Computed properties of LiAgHgSiS4 (Pc)

LiAgHgSiS4 was modelled from Cu2HgSiSe4 (Pmn21) by replacing Cu by Li, then replacing 50% of the Li by Ag in an ordered pattern, then replacing Se by S.

Method
PBEsol: plane-wave DFT (GPAW), gave the structure
HSE06: hybrid DFT (VASP), at the PBEsol geometry
SevenNet-l3i5: machine-learned potential, relaxed for itself

Computing times, on virtual CPUs of a shared AMD EPYC server
Method | k-points | One run
PBEsol (GPAW) | 3×4×4 | 2.4 min on 8 CPUs
r2SCAN (VASP) | 3×4×4 | not given
HSE06 (VASP) | 2×2×2 | not given
SevenNet-l3i5 | n/a | under 1 s on 1 CPU
One run is the wall time to compute the 16-atom cell from scratch, at fixed geometry with those k-points, plus any analysis of its bands, orbitals and charges, which differs between methods.

Spin-orbit coupling is left out of the properties listed below, though the crystal holds Hg. The formation energy's elemental references include the S8 molecule.

Structure
Monoclinic, Pc (No. 7), with a = 6.470 Å, b = 6.859 Å, c = 9.994 Å, β = 130.3°
Si 2a (0.493, 0.675, 0.001)
Ag 2a (0.257, 0.169, 0.752)
Li 2a (0.740, 0.171, 0.243)
S 2a (0.812, 0.308, 0.491), 2a (0.395, 0.378, 0.005), 2a (0.615, 0.168, 0.727), 2a (0.147, 0.174, 0.277)
Hg 2a (0.003, 0.362, 0.006)

Li has 4 S at 2.39 to 2.43 Å; Si has 4 S at 2.14 to 2.15 Å; Ag has 4 S at 2.48 to 2.52 Å.

Properties
Property | Method and value
Band gap (eV) | PBEsol gives 1.28, HSE06 gives 2.45
Formation energy (eV/atom) | PBEsol gives −0.631, SevenNet-l3i5 gives −0.601
Volume per atom (Å³) | PBEsol gives 21.14, SevenNet-l3i5 gives 22.27
Bulk modulus (GPa) | SevenNet-l3i5 gives 42
Harmonic-mean electron mass (m_e) | PBEsol gives 0.252
Harmonic-mean hole mass (m_e) | PBEsol gives 1.03

In PBEsol the gap is direct; the valence edge is mainly S p and Ag d; the conduction edge is mainly Hg s and S s.

Stability
At 0 K, SevenNet-l3i5 finds no imaginary vibration in a supercell of 64 atoms.